Ag2Zn3 (R-3m)

Ag2Zn3 was modelled from Pd2Zn3 (R-3m) by replacing Pd by Ag.

r2SCAN: meta-GGA DFT (our DFT code), gave the structure
HSE06: hybrid DFT (our DFT code), relaxed for itself
PBEsol: plane-wave DFT (our DFT code), relaxed for itself
PET-MAD-S 1.6: machine-learned potential, relaxed for itself

Computing times, on virtual CPUs of a shared AMD EPYC server
Method | k-points | One run
r2SCAN (our DFT code) | 11×11×11 | 58 s on 1 CPU
r2SCAN (VASP) | 11×11×11 | not given
PBEsol (our DFT code) | 11×11×11 | 38 s on 1 CPU
r2SCAN+D3(BJ) (our DFT code) | 11×11×11 | 37 s on 1 CPU
rMS-RPBEl (VASP) | 11×11×11 | not given
HSE06 (our DFT code) | 9×9×9 | 55 s on 8 CPUs
PET-MAD-S 1.6 | n/a | under 1 s on 1 CPU
One run is the wall time to compute the 5-atom cell from scratch, at fixed geometry with those k-points, plus any analysis of its bands, orbitals and charges, which differs between methods.

A machine-learned potential finds that this structure, once disturbed, distorts and gains at least 17 meV per atom. HSE06 tends to make a metal's bands too wide and its moments too large, so a GGA is often nearer to measurement. The density of states is a broadened average over interpolated bands, and can be 20% or more from the value at the Fermi level itself.

{"space_group": "R-3m (No. 166, hexagonal axes)", "abc_angstrom": [4.41, 4.41, 13.579], "angles": [90, 90, 120], "sites": [["Zn", "3a", 0, 0, 0], ["Zn", "6c", 0, 0, 0.1954], ["Ag", "6c", 0, 0, 0.3969]]}

At 0 K, PET-MAD-S 1.6 finds almost no stiffness against one strain.

Formation energy (eV/atom): r2SCAN gives −0.014, HSE06 gives −0.049, PBEsol gives −0.044, PET-MAD-S 1.6 gives −0.038
Volume per atom (Å³): r2SCAN gives 15.24, HSE06 gives 15.78, PBEsol gives 14.94, PET-MAD-S 1.6 gives 15.26
Density of states at E_F (states/eV per atom): r2SCAN gives 0.22, HSE06 gives 0.20, PBEsol gives 0.22
Highest phonon at Γ (cm⁻¹): PBEsol gives 175, PET-MAD-S 1.6 gives 163

It has no band gap in r2SCAN. It has none in HSE06 either.